Relaxed structures: TaNb2MoCo12

One point defect at a time was put into TaNb2MoCo12: Ta-on-Co antisite (site 1 of 4); Mo-on-Co antisite (site 3 of 4); Mo-on-Nb antisite (site 1 of 2). The perfect cell has 32 atoms. Its lattice was held, and the atoms relaxed.

TaNb2MoCo12 (I4mm), relaxed in r2SCAN+rVV10:
{"group": "I4mm", "cell": {"a": 5.06, "c": 14.318}, "sites": [["Co", "4b", 0, 0.5, 0], ["Co", "4b", 0, 0.5, 0.25], ["Co", "8c", 0.2471, 0.2471, 0.6266], ["Co", "8c", 0.2471, 0.2471, 0.8734], ["Mo", "2a", 0, 0, 0.7502], ["Nb", "2a", 0, 0, 0.0007], ["Nb", "2a", 0, 0, 0.2498], ["Ta", "2a", 0, 0, 0.4992]]}

A neutral Ta-on-Co antisite (site 1 of 4) in TaNb2MoCo12 (I4mm), 32-atom cell, relaxed in r2SCAN:
32
Lattice="5.0742 5.0742 0 5.0742 -5.0742 0 -2.5371 2.5371 -7.1788" pbc="T T T"
Ta 5.049 0.025 -7.177
Nb 2.561 2.514 -7.156
Co 3.853 -1.287 -5.354
Co 6.361 1.221 -5.354
Co -1.256 1.256 -5.363
Co 1.216 1.3 -5.375
Co 3.821 1.254 -5.365
Co 1.254 3.821 -5.363
Co 3.774 3.858 -5.375
Ta 1.25 -1.25 -5.347
Mo 5.054 0.02 -3.6
Nb 2.557 2.517 -3.605
Co 0.034 2.557 -3.586
Co 2.518 5.04 -3.586
Nb 2.637 -2.637 -3.483
Co 2.561 -0.005 -3.544
Mo -0.09 0.09 -3.507
Co 5.079 2.513 -3.544
Co 6.33 -1.256 -1.852
Co 1.249 -1.249 -1.891
Co 3.845 -1.229 -1.812
Co 6.303 1.229 -1.812
Co 1.275 1.273 -1.819
Co 3.818 1.256 -1.78
Co 3.801 3.8 -1.819
Co 3.824 -3.824 -1.745
Ta 2.441 -2.441 -0.117
Nb 0.091 -0.091 -0.076
Co 5.06 -2.54 -0.042
Co 2.563 0.037 -0.007
Co 7.614 0.015 -0.042
Co 5.037 2.511 -0.007

A neutral Ta-on-Co antisite (site 1 of 4) in TaNb2MoCo12 (I4mm), 32-atom cell, relaxed in PBEsol:
32
Lattice="5.0577 5.0577 0 5.0577 -5.0577 0 -2.5289 2.5289 -7.1504" pbc="T T T"
Ta 5.031 0.027 -7.144
Nb 2.554 2.504 -7.129
Co 1.211 1.293 -5.351
Co 3.765 3.847 -5.351
Ta 1.25 -1.25 -5.333
Co 3.838 -1.286 -5.334
Co 6.344 1.219 -5.334
Co -1.254 1.254 -5.34
Co 3.807 1.251 -5.342
Co 1.251 3.807 -5.339
Mo 5.036 0.022 -3.587
Co 0.032 2.548 -3.57
Nb 2.55 2.508 -3.591
Co 2.51 5.025 -3.57
Nb 2.63 -2.63 -3.469
Co 2.547 -0.006 -3.532
Mo -0.093 0.093 -3.491
Co 5.064 2.511 -3.532
Co 1.244 -1.244 -1.881
Co 6.31 -1.252 -1.842
Co 3.832 -1.225 -1.806
Co 6.283 1.226 -1.806
Co 1.27 1.27 -1.812
Co 3.806 1.251 -1.776
Co 3.788 3.788 -1.812
Co 3.813 -3.813 -1.742
Ta 2.43 -2.43 -0.114
Nb 0.096 -0.096 -0.082
Co 5.041 -2.535 -0.041
Co 2.557 0.037 -0.006
Co 7.593 0.016 -0.041
Co 5.02 2.501 -0.006

A neutral Ta-on-Co antisite (site 1 of 4) in TaNb2MoCo12 (I4mm), 32-atom cell, relaxed in r2SCAN+rVV10:
32
Lattice="5.0601 5.0601 0 5.0601 -5.0601 0 -2.5301 2.5301 -7.1591" pbc="T T T"
Ta 5.036 0.025 -7.157
Nb 2.553 2.507 -7.137
Co 1.214 1.298 -5.36
Co 3.81 1.251 -5.351
Co 3.762 3.846 -5.36
Co 3.843 -1.283 -5.34
Ta 1.247 -1.247 -5.333
Co 6.343 1.217 -5.34
Co -1.253 1.253 -5.349
Co 1.251 3.809 -5.348
Mo 5.041 0.019 -3.589
Co 0.034 2.55 -3.576
Nb 2.549 2.511 -3.594
Co 2.51 5.026 -3.576
Nb 2.629 -2.629 -3.475
Co 2.554 -0.004 -3.534
Mo -0.087 0.087 -3.499
Co 5.064 2.506 -3.534
Co 1.246 -1.246 -1.884
Co 6.313 -1.253 -1.846
Co 3.834 -1.226 -1.807
Co 6.286 1.226 -1.807
Co 1.271 1.27 -1.813
Co 3.807 1.253 -1.776
Co 3.79 3.789 -1.813
Co 3.813 -3.813 -1.741
Ta 2.435 -2.435 -0.115
Nb 0.089 -0.089 -0.074
Co 5.047 -2.532 -0.042
Co 2.556 0.036 -0.007
Co 7.592 0.013 -0.042
Co 5.024 2.504 -0.007

A neutral Mo-on-Co antisite (site 3 of 4) in TaNb2MoCo12 (I4mm), 32-atom cell, relaxed in r2SCAN:
32
Lattice="5.0742 5.0742 0 5.0742 -5.0742 0 -2.5371 2.5371 -7.1788" pbc="T T T"
Co 2.52 -0.022 -7.173
Nb -2.522 2.522 -7.177
Co 5.096 2.555 -7.173
Ta 5.022 0.052 -7.135
Co 0 2.538 -7.141
Nb 2.594 2.48 -7.108
Co 2.536 5.074 -7.141
Co 1.254 -1.254 -5.389
Co 3.806 -1.268 -5.359
Co 1.237 1.238 -5.366
Co 6.342 1.268 -5.359
Co 1.255 3.819 -5.409
Co 3.836 3.837 -5.366
Co -1.255 1.255 -5.334
Co 3.821 1.253 -5.319
Nb 2.478 2.597 -3.656
Nb 2.525 -2.525 -3.586
Co 5.054 -2.549 -3.593
Mo 0.012 -0.012 -3.578
Co 2.517 0 -3.629
Mo 5.122 -0.048 -3.627
Co 7.623 0.02 -3.593
Co 5.074 2.557 -3.629
Co 3.82 -3.82 -1.816
Co 1.253 -1.253 -1.814
Co 3.847 -1.301 -1.811
Co 6.332 -1.258 -1.818
Mo 3.829 1.245 -1.829
Co 6.375 1.227 -1.811
Co 1.226 1.278 -1.82
Co 3.797 3.849 -1.82
Ta 2.523 -2.523 -0.016

A neutral Mo-on-Co antisite (site 3 of 4) in TaNb2MoCo12 (I4mm), 32-atom cell, relaxed in PBEsol:
32
Lattice="5.0577 5.0577 0 5.0577 -5.0577 0 -2.5289 2.5289 -7.1504" pbc="T T T"
Co 2.51 -0.022 -7.145
Ta 5.005 0.053 -7.105
Co 0.001 2.532 -7.114
Nb 2.586 2.471 -7.081
Co 5.08 2.547 -7.145
Co 2.526 5.056 -7.114
Co 1.251 -1.251 -5.366
Co 1.252 3.806 -5.387
Co 3.793 -1.265 -5.338
Co 1.235 1.236 -5.343
Co -1.253 1.253 -5.314
Co 3.807 1.25 -5.298
Co 6.323 1.265 -5.338
Co 3.822 3.823 -5.343
Nb 2.517 -2.517 -3.572
Co 5.038 -2.541 -3.58
Mo 0.012 -0.012 -3.565
Co 2.513 0.001 -3.613
Mo 5.105 -0.048 -3.614
Co 7.599 0.019 -3.58
Co 5.057 2.545 -3.613
Nb 2.47 2.588 -3.64
Co 3.808 -3.808 -1.81
Co 3.836 -1.293 -1.805
Co 6.31 -1.252 -1.811
Co 1.249 -1.249 -1.808
Mo 3.816 1.242 -1.819
Co 6.351 1.222 -1.805
Co 1.223 1.274 -1.813
Co 3.783 3.835 -1.813
Ta 2.514 -2.514 -0.015
Nb 0.015 -0.015 -0.001

A neutral Mo-on-Co antisite (site 3 of 4) in TaNb2MoCo12 (I4mm), 32-atom cell, relaxed in r2SCAN+rVV10:
32
Lattice="5.0601 5.0601 0 5.0601 -5.0601 0 -2.5301 2.5301 -7.1591" pbc="T T T"
Co 2.513 -0.022 -7.153
Nb -2.515 2.515 -7.157
Co 5.082 2.547 -7.153
Ta 5.008 0.052 -7.115
Co 0 2.531 -7.121
Nb 2.586 2.474 -7.089
Co 2.529 5.06 -7.121
Co 1.251 -1.251 -5.374
Co 1.234 1.235 -5.351
Co 1.252 3.808 -5.394
Co 3.825 3.826 -5.351
Co 3.795 -1.264 -5.345
Co 3.81 1.25 -5.305
Co -1.252 1.252 -5.32
Co 6.325 1.265 -5.345
Nb 2.518 -2.518 -3.576
Co 5.04 -2.542 -3.584
Mo 0.011 -0.011 -3.569
Co 2.511 -0.001 -3.619
Mo 5.107 -0.047 -3.617
Co 7.602 0.02 -3.584
Co 5.061 2.55 -3.619
Nb 2.471 2.589 -3.645
Co 3.809 -3.809 -1.811
Co 3.836 -1.298 -1.806
Co 6.314 -1.254 -1.812
Co 1.25 -1.25 -1.809
Mo 3.818 1.242 -1.824
Co 6.358 1.224 -1.806
Co 1.222 1.274 -1.815
Co 3.786 3.838 -1.815
Ta 2.516 -2.516 -0.016

A neutral Mo-on-Nb antisite (site 1 of 2) in TaNb2MoCo12 (I4mm), 32-atom cell, relaxed in r2SCAN:
32
Lattice="5.0742 5.0742 0 5.0742 -5.0742 0 -2.5371 2.5371 -7.1788" pbc="T T T"
Nb 2.537 -2.537 -7.168
Mo 2.537 2.537 -7.167
Co 1.251 -1.251 -5.363
Co 3.822 -1.252 -5.366
Co -1.251 1.251 -5.363
Co 1.269 1.269 -5.38
Co 3.804 1.27 -5.382
Co 6.326 1.252 -5.366
Co 1.27 3.804 -5.382
Co 3.805 3.805 -5.38
Nb 2.537 -2.537 -3.593
Co 5.076 -2.534 -3.589
Mo 0 0 -3.584
Co 2.54 0.002 -3.589
Mo 5.074 0 -3.599
Co 7.608 -0.002 -3.589
Nb 2.537 2.537 -3.58
Co 5.072 2.534 -3.589
Co 3.82 -3.82 -1.815
Co 1.254 -1.254 -1.815
Co 3.836 -1.238 -1.799
Co 6.311 -1.237 -1.798
Co 3.837 1.237 -1.798
Co 6.312 1.238 -1.799
Co 1.253 1.253 -1.813
Co 3.821 3.821 -1.813
Ta 2.537 -2.537 -0.012
Co 5.073 -2.506 -0.001
Co 2.568 -0.001 -0.001
Co 7.581 0.001 -0.001
Ta 2.537 2.537 -0.013
Co 5.075 2.506 -0.001

A neutral Mo-on-Nb antisite (site 1 of 2) in TaNb2MoCo12 (I4mm), 32-atom cell, relaxed in PBEsol:
32
Lattice="5.0577 5.0577 0 5.0577 -5.0577 0 -2.5289 2.5289 -7.1504" pbc="T T T"
Nb 2.529 -2.529 -7.143
Mo 2.529 2.529 -7.142
Co 1.266 1.266 -5.358
Co 3.791 1.267 -5.36
Co 1.267 3.791 -5.36
Co 3.791 3.791 -5.358
Co 1.248 -1.248 -5.342
Co 3.808 -1.249 -5.344
Co -1.248 1.248 -5.342
Co 6.307 1.249 -5.344
Nb 2.529 -2.529 -3.58
Co 5.06 -2.526 -3.575
Mo 0 0 -3.569
Co 2.532 0.002 -3.575
Mo 5.058 0 -3.583
Co 7.583 -0.002 -3.575
Nb 2.529 2.529 -3.568
Co 5.056 2.526 -3.575
Co 3.807 -3.807 -1.808
Co 1.251 -1.251 -1.808
Co 3.823 -1.234 -1.793
Co 6.291 -1.233 -1.791
Co 1.249 1.249 -1.806
Co 3.825 1.233 -1.791
Co 6.292 1.234 -1.793
Co 3.809 3.809 -1.806
Ta 2.529 -2.529 -0.009
Co 5.057 -2.499 -0.001
Co 2.558 -0.001 -0.001
Co 7.557 0.001 -0.001
Ta 2.529 2.529 -0.009
Co 5.058 2.499 -0.001

A neutral Mo-on-Nb antisite (site 1 of 2) in TaNb2MoCo12 (I4mm), 32-atom cell, relaxed in r2SCAN+rVV10:
32
Lattice="5.0601 5.0601 0 5.0601 -5.0601 0 -2.5301 2.5301 -7.1591" pbc="T T T"
Nb 2.53 -2.53 -7.148
Mo 2.53 2.53 -7.147
Co 3.811 -1.249 -5.351
Co 6.309 1.249 -5.351
Co 1.266 1.266 -5.365
Co 3.794 1.266 -5.367
Co 1.266 3.794 -5.367
Co 3.794 3.794 -5.365
Co 1.248 -1.248 -5.349
Co -1.248 1.248 -5.349
Nb 2.53 -2.53 -3.583
Co 5.062 -2.527 -3.579
Mo 0 0 -3.574
Co 2.533 0.002 -3.579
Mo 5.06 0 -3.589
Co 7.587 -0.002 -3.579
Nb 2.53 2.53 -3.57
Co 5.058 2.527 -3.579
Co 3.809 -3.809 -1.809
Co 1.251 -1.251 -1.809
Co 3.825 -1.235 -1.794
Co 6.294 -1.234 -1.793
Co 1.25 1.25 -1.807
Co 3.826 1.234 -1.793
Co 6.295 1.235 -1.794
Co 3.81 3.81 -1.807
Ta 2.53 -2.53 -0.012
Co 5.059 -2.5 -0.001
Co 2.56 -0.001 -0.001
Co 7.56 0.001 -0.001
Ta 2.53 2.53 -0.012
Co 5.061 2.5 -0.001
